Relaxed structures: MgZn3S4

Biaxial strain was applied to MgZn3S4 in the (0001) plane. Positive strain is tensile. The atoms and the rest of the lattice relaxed, so that the only stress is the imposed one.

MgZn3S4 (P3m1), +1% biaxial strain in the (0001) plane, relaxed in PBEsol (GPAW):
{"group": "P3m1", "cell": {"a": 3.87, "c": 12.514}, "sites": [["Mg", "1b", "1/3", "2/3", 0.4995], ["S", "1b", "1/3", "2/3", 0.1856], ["S", "1b", "1/3", "2/3", 0.6958], ["S", "1c", "2/3", "1/3", 0.4296], ["S", "1c", "2/3", "1/3", 0.9411], ["Zn", "1b", "1/3", "2/3", 0.9994], ["Zn", "1c", "2/3", "1/3", 0.244], ["Zn", "1c", "2/3", "1/3", 0.755]]}

MgZn3S4 (P3m1), +2% biaxial strain in the (0001) plane, relaxed in PBEsol (GPAW):
{"group": "P3m1", "cell": {"a": 3.908, "c": 12.429}, "sites": [["Mg", "1b", "1/3", "2/3", 0.4985], ["S", "1b", "1/3", "2/3", 0.1865], ["S", "1b", "1/3", "2/3", 0.6963], ["S", "1c", "2/3", "1/3", 0.4307], ["S", "1c", "2/3", "1/3", 0.9418], ["Zn", "1b", "1/3", "2/3", 0.9986], ["Zn", "1c", "2/3", "1/3", 0.2436], ["Zn", "1c", "2/3", "1/3", 0.7541]]}

MgZn3S4 (P3m1), +3% biaxial strain in the (0001) plane, relaxed in PBEsol (GPAW):
{"group": "P3m1", "cell": {"a": 3.947, "c": 12.343}, "sites": [["Mg", "1b", "1/3", "2/3", 0.4974], ["S", "1b", "1/3", "2/3", 0.1873], ["S", "1b", "1/3", "2/3", 0.6968], ["S", "1c", "2/3", "1/3", 0.4318], ["S", "1c", "2/3", "1/3", 0.9424], ["Zn", "1b", "1/3", "2/3", 0.9979], ["Zn", "1c", "2/3", "1/3", 0.2431], ["Zn", "1c", "2/3", "1/3", 0.7532]]}

MgZn3S4 (P3m1), +3% biaxial strain in the (0001) plane, other dimensions held, relaxed in PBEsol (GPAW):
{"group": "P3m1", "cell": {"a": 3.947, "c": 12.6}, "sites": [["Mg", "1b", "1/3", "2/3", 0.4983], ["S", "1b", "1/3", "2/3", 0.1861], ["S", "1b", "1/3", "2/3", 0.6962], ["S", "1c", "2/3", "1/3", 0.4302], ["S", "1c", "2/3", "1/3", 0.9416], ["Zn", "1b", "1/3", "2/3", 0.9991], ["Zn", "1c", "2/3", "1/3", 0.2438], ["Zn", "1c", "2/3", "1/3", 0.7547]]}
